Crystal record: Sc2AlSb (Cmcm)

Sc2AlSb was modelled from Sc2SnSb (Cmcm) by replacing Sn by Al.

Structure relaxed by r2SCAN in a DFT program. Relaxed separately: PBEsol and the machine-learned potential MACE-MPA-0.

Computing times, on virtual CPUs of a shared AMD EPYC server
Method | k-points | One run
r2SCAN | 9×9×9 | 87 s on 1 CPU
PBEsol | 9×9×9 | 59 s on 1 CPU
r2SCAN+SOC | 9×9×9 | 83 s on 4 CPUs
MACE-MPA-0 | n/a | under 1 s on 1 CPU
One run is the wall time to compute the 8-atom cell from scratch, at fixed geometry with those k-points, plus any analysis of its bands, orbitals and charges, which differs between methods.

The density of states is a broadened average over interpolated bands, and can be 20% or more from the value at the Fermi level itself.

The crystal is orthorhombic, Cmcm (No. 63), with a = 4.195 Å, b = 22.112 Å, c = 4.077 Å. Its sites are Sc 4c (0, 0.0590, 3/4), 4c (0, 0.6790, 1/4); Al 4c (0, 0.5378, 1/4); Sb 4c (0, 0.1878, 3/4).

Property | r2SCAN | PBEsol | MACE-MPA-0
Formation energy (eV/atom) | −0.742 | −0.641 | −0.614
Volume per atom (Å³) | 23.64 | 22.76 | 23.76
Bulk modulus (GPa) | 67 | 69 | 60
Density of states at E_F (states/eV per atom) | 0.49 | 0.60 | n/a
Shear modulus (GPa) | 36 | 31 | 33
Debye temperature from elasticity (K) | 339 | 313 | 322
Highest phonon at Γ (cm⁻¹) | n/a | 347 | 307

It has no band gap in r2SCAN, and the states at the Fermi level are mainly Sc d.

At 0 K, PBEsol finds no imaginary vibration at the zone centre.